Relaxed structures: HfTiS4

Biaxial strain was applied to a sheet of HfTiS4 in its plane. Positive strain is tensile. Only the atoms relaxed in the strained cells.

A sheet of HfTiS4, +1% biaxial strain in its plane, relaxed in PBE (GPAW):
6
Lattice="6.1932 0 0 0 3.5798 0 0 0 15.9175" pbc="T T F"
S 1.998 0 6.522
S 5.227 1.79 6.561
Ti 0 0 7.959
Hf 3.097 1.79 7.959
S 4.195 0 9.396
S 0.966 1.79 9.356

A sheet of HfTiS4, +2% biaxial strain in its plane, relaxed in PBE (GPAW):
6
Lattice="6.2545 0 0 0 3.6152 0 0 0 15.9175" pbc="T T F"
S 2.018 0 6.538
S 5.278 1.808 6.576
Ti 0 0 7.959
Hf 3.127 1.808 7.959
S 0.977 1.808 9.341
S 4.236 0 9.379

A sheet of HfTiS4, +3% biaxial strain in its plane, relaxed in PBE (GPAW):
6
Lattice="6.3158 0 0 0 3.6507 0 0 0 15.9175" pbc="T T F"
S 2.039 0 6.555
S 5.329 1.825 6.592
Ti 0 0 7.959
Hf 3.158 1.825 7.959
S 0.987 1.825 9.326
S 4.277 0 9.363
